Relaxed structures: Ti2NbN3

The Ti and Nb atoms of Ti2NbN3 were arranged in different patterns on the sites that they share. All patterns used one cell of 12 atoms with 6 of these sites, and the atoms and the lattice relaxed.

Ti2NbN3 (Pmmm), relaxed in rev-vdW-DF2 (CP2K):
{"group": "Pmmm", "cell": {"a": 3.034, "b": 4.303, "c": 9.126}, "sites": [["N", "1d", 0.5, 0, 0.5], ["N", "1e", 0, 0.5, 0], ["N", "2r", 0, 0.5, 0.3331], ["N", "2s", 0.5, 0, 0.1583], ["Nb", "2q", 0, 0, 0.3292], ["Ti", "1a", 0, 0, 0], ["Ti", "1h", 0.5, 0.5, 0.5], ["Ti", "2t", 0.5, 0.5, 0.1652]]}

Ti2NbN3 (Immm), relaxed in rev-vdW-DF2 (CP2K):
{"group": "Immm", "cell": {"a": 3.027, "b": 4.303, "c": 9.129}, "sites": [["N", "2b", 0, 0.5, 0.5], ["N", "4j", 0, 0.5, 0.1747], ["Nb", "2c", 0, 0, 0.5], ["Ti", "4i", 0, 0, 0.1654]]}

Ti2NbN3 (Pmmn), relaxed in PBEsol (VASP):
{"group": "Pmmn", "origin": 2, "cell": {"a": 3.005, "b": 4.273, "c": 9.082}, "sites": [["N", "2b", 0.25, 0.75, 0.0949], ["N", "2b", 0.25, 0.75, 0.4179], ["N", "2b", 0.25, 0.75, 0.7432], ["Nb", "2a", 0.25, 0.25, 0.0818], ["Ti", "2a", 0.25, 0.25, 0.4192], ["Ti", "2a", 0.25, 0.25, 0.7429]]}

Ti2NbN3 (Pmmn), relaxed in rev-vdW-DF2 (CP2K):
{"group": "Pmmn", "origin": 2, "cell": {"a": 3.021, "b": 4.3, "c": 9.151}, "sites": [["N", "2b", 0.25, 0.75, 0.0963], ["N", "2b", 0.25, 0.75, 0.4179], ["N", "2b", 0.25, 0.75, 0.7429], ["Nb", "2a", 0.25, 0.25, 0.0809], ["Ti", "2a", 0.25, 0.25, 0.4196], ["Ti", "2a", 0.25, 0.25, 0.7422]]}
